Relaxed structures: HgTl2C2

The amount of Au in HgTl2C2 was varied, by putting it in place of one Hg atom in cells of 35 and 20 atoms. In each cell the atoms and the lattice relaxed.

HgTl2C2 (P-3m1), relaxed in rev-vdW-DF2 (Quantum ESPRESSO):
{"group": "P-3m1", "cell": {"a": 3.559, "c": 8.542}, "sites": [["C", "2d", "1/3", "2/3", 0.135], ["Hg", "1a", 0, 0, 0], ["Tl", "2d", "1/3", "2/3", 0.6707]]}

Au substituting for Hg in HgTl2C2 (P-3m1), 14.3% Au, relaxed in rev-vdW-DF2 (Quantum ESPRESSO):
{"group": "P-3", "cell": {"a": 9.389, "c": 8.542}, "sites": [["Au", "1a", 0, 0, 0], ["C", "2d", "1/3", "2/3", 0.1371], ["C", "6g", 0.0422, 0.2205, 0.1286], ["C", "6g", 0.095, 0.4721, 0.867], ["Hg", "6g", 0.1421, 0.716, 0.0009], ["Tl", "2d", "1/3", "2/3", 0.6724], ["Tl", "6g", 0.0477, 0.2379, 0.6687], ["Tl", "6g", 0.0945, 0.4745, 0.3278]]}

Au substituting for Hg in HgTl2C2 (P-3m1), 25% Au, relaxed in rev-vdW-DF2 (Quantum ESPRESSO):
{"group": "P-3m1", "cell": {"a": 7.091, "c": 8.542}, "sites": [["Au", "1a", 0, 0, 0], ["C", "2d", "1/3", "2/3", 0.871], ["C", "6i", 0.1546, 0.3092, 0.1294], ["Hg", "3e", 0, 0.5, 0], ["Tl", "2d", "1/3", "2/3", 0.3296], ["Tl", "6i", 0.1668, 0.3335, 0.6715]]}
